Relaxed structures: Zn3CuS4

A uniaxial stress strained Zn3CuS4 along [111]. Positive strain is tensile. The atoms and the rest of the lattice relaxed, so that the only stress is the imposed one.

Zn3CuS4 (P-43m), relaxed in r2SCAN (VASP):
{"group": "P-43m", "cell": {"a": 5.335}, "sites": [["Cu", "1a", 0, 0, 0], ["S", "4e", 0.2464, 0.2464, 0.2464], ["Zn", "3c", 0, 0.5, 0.5]]}

Zn3CuS4 (P-43m), +1% uniaxial strain along [111], relaxed in r2SCAN (VASP):
{"group": "R3m", "cell": {"a": 7.523, "c": 9.334}, "sites": [["Cu", "3a", 0, 0, 0.0007], ["S", "3a", 0, 0, 0.2456], ["S", "9b", 0.1691, 0.3381, 0.5837], ["Zn", "9b", 0.0004, 0.5002, 0.0009]]}

Zn3CuS4 (P-43m), +1% uniaxial strain along [111], relaxed in PBEsol (VASP):
{"group": "R3m", "cell": {"a": 7.475, "c": 9.275}, "sites": [["Cu", "3a", 0, 0, 0.0008], ["S", "3a", 0, 0, 0.2446], ["S", "9b", 0.1696, 0.3392, 0.5839], ["Zn", "9b", 0.0004, 0.5002, 0.0009]]}

Zn3CuS4 (P-43m), +2% uniaxial strain along [111], relaxed in r2SCAN (VASP):
{"group": "R3m", "cell": {"a": 7.502, "c": 9.427}, "sites": [["Cu", "3a", 0, 0, 0.0014], ["S", "3a", 0, 0, 0.2449], ["S", "9b", 0.1691, 0.3381, 0.5829], ["Zn", "9b", 0.0006, 0.5003, 0.0017]]}

Zn3CuS4 (P-43m), +2% uniaxial strain along [111], relaxed in PBEsol (VASP):
{"group": "R3m", "cell": {"a": 7.453, "c": 9.366}, "sites": [["Cu", "3a", 0, 0, 0.0014], ["S", "3a", 0, 0, 0.2438], ["S", "9b", 0.1696, 0.3391, 0.5831], ["Zn", "9b", 0.0008, 0.5004, 0.0018]]}

Zn3CuS4 (P-43m), +3% uniaxial strain along [111], relaxed in r2SCAN (VASP):
{"group": "R3m", "cell": {"a": 7.481, "c": 9.519}, "sites": [["Cu", "3a", 0, 0, 0.0027], ["S", "3a", 0, 0, 0.2446], ["S", "9b", 0.1692, 0.3384, 0.5821], ["Zn", "9b", 0.0006, 0.5003, 0.0022]]}

Zn3CuS4 (P-43m), +3% uniaxial strain along [111], relaxed in PBEsol (VASP):
{"group": "R3m", "cell": {"a": 7.431, "c": 9.458}, "sites": [["Cu", "3a", 0, 0, 0.002], ["S", "3a", 0, 0, 0.2429], ["S", "9b", 0.1695, 0.3391, 0.5823], ["Zn", "9b", 0.0011, 0.5006, 0.0027]]}

Zn3CuS4 (P-43m), +3% uniaxial strain along [111], other dimensions held, relaxed in r2SCAN (VASP):
{"group": "R3m", "cell": {"a": 7.546, "c": 9.519}, "sites": [["Cu", "3a", 0, 0, 0.0024], ["S", "3a", 0, 0, 0.2453], ["S", "9b", 0.1692, 0.3383, 0.5826], ["Zn", "9b", 0.0004, 0.5002, 0.0015]]}

Zn3CuS4 (P-43m), +3% uniaxial strain along [111], other dimensions held, relaxed in PBEsol (VASP):
{"group": "R3m", "cell": {"a": 7.498, "c": 9.458}, "sites": [["Cu", "3a", 0, 0, 0.0015], ["S", "3a", 0, 0, 0.2437], ["S", "9b", 0.1695, 0.3391, 0.5829], ["Zn", "9b", 0.0009, 0.5004, 0.002]]}
